Relaxed structures: SnSi2

Films of SnSi2 with (11-20) faces were cut to different thicknesses. Hydrogen caps every broken bond. The in-plane lattice was held at the bulk's, and all atoms relaxed.

SnSi2 (P3m1), relaxed in PBE:
{"group": "P3m1", "cell": {"a": 4.148, "c": 10.19}, "sites": [["Si", "1a", 0, 0, 0.4838], ["Si", "1b", "1/3", "2/3", 0.8345], ["Si", "1c", "2/3", "1/3", 0.1835], ["Si", "1c", "2/3", "1/3", 0.4152], ["Sn", "1a", 0, 0, 0.742], ["Sn", "1b", "1/3", "2/3", 0.0909]]}

The (11-20) surface of SnSi2 (P3m1), 4.1 Å film, hydrogen-capped, relaxed in PBE:
24
Lattice="10.1905 0 0 0 7.185 0 0 0 17.8946" pbc="T T F"
H 8.685 2.011 6.417
H 2.107 4.546 6.537
H 2.195 0.492 6.651
H 5.743 3.07 6.784
H 8.79 5.146 6.763
H 5.429 6.521 6.786
Sn 9.267 1.188 7.827
Si 1.674 1.217 7.86
Sn 2.61 3.632 7.923
Si 8.336 5.954 7.947
Si 5.983 5.922 8.05
Si 5.215 3.671 8.058
Si 5.215 0.079 9.837
Si 5.983 2.329 9.845
Si 8.336 2.362 9.947
Sn 2.61 0.039 9.972
Si 1.674 4.81 10.035
Sn 9.267 4.78 10.068
H 8.79 1.553 11.131
H 5.429 2.929 11.109
H 5.743 6.663 11.111
H 2.195 4.084 11.244
H 2.107 0.953 11.357
H 8.685 5.604 11.477

The (11-20) surface of SnSi2 (P3m1), 6.2 Å film, hydrogen-capped, relaxed in PBE:
30
Lattice="10.1905 0 0 0 7.185 0 0 0 19.9688" pbc="T T F"
H 8.703 2.091 6.452
H 2.204 4.503 6.464
H 2.183 0.435 6.651
H 8.688 5.195 6.662
H 5.836 3.074 6.868
H 5.318 6.516 6.873
Si 1.684 1.197 7.848
Sn 9.268 1.198 7.829
Sn 2.652 3.6 7.878
Si 8.292 5.981 7.881
Si 5.253 3.65 8.131
Si 5.947 5.943 8.115
Sn 2.587 0.018 9.984
Si 5.225 0.044 9.984
Si 6.001 2.355 9.984
Si 8.371 2.358 9.984
Si 1.681 4.77 9.984
Sn 9.261 4.801 9.984
Si 5.253 3.65 11.837
Si 5.947 5.943 11.853
Si 1.684 1.197 12.121
Sn 9.268 1.198 12.14
Sn 2.652 3.6 12.091
Si 8.292 5.981 12.088
H 5.836 3.074 13.1
H 5.318 6.516 13.096
H 2.183 0.435 13.318
H 8.688 5.195 13.307
H 8.703 2.091 13.517
H 2.204 4.503 13.504

The (11-20) surface of SnSi2 (P3m1), 8.3 Å film, hydrogen-capped, relaxed in PBE:
36
Lattice="10.1905 0 0 0 7.185 0 0 0 22.0429" pbc="T T F"
H 8.723 2.092 6.408
H 2.247 4.492 6.423
H 2.169 0.425 6.627
H 8.641 5.2 6.638
H 5.888 3.071 6.942
H 5.264 6.53 6.956
Si 1.686 1.192 7.828
Sn 9.26 1.204 7.802
Sn 2.666 3.588 7.845
Si 8.274 5.993 7.862
Si 5.255 3.649 8.181
Si 5.939 5.947 8.171
Si 1.687 4.771 9.939
Sn 9.268 4.802 9.95
Sn 2.602 0.013 9.968
Si 8.354 2.372 9.953
Si 5.245 0.029 10.067
Si 5.985 2.372 10.054
Si 5.245 3.621 11.976
Si 5.985 5.964 11.989
Si 1.687 1.179 12.104
Sn 9.268 1.21 12.093
Sn 2.602 3.605 12.075
Si 8.354 5.965 12.09
Si 5.255 0.056 13.862
Si 5.939 2.355 13.872
Si 8.274 2.4 14.181
Si 1.686 4.784 14.215
Sn 9.26 4.796 14.241
Sn 2.666 7.18 14.198
H 5.264 2.937 15.086
H 5.888 6.663 15.1
H 8.641 1.608 15.405
H 2.169 4.017 15.416
H 2.247 0.899 15.62
H 8.723 5.684 15.635
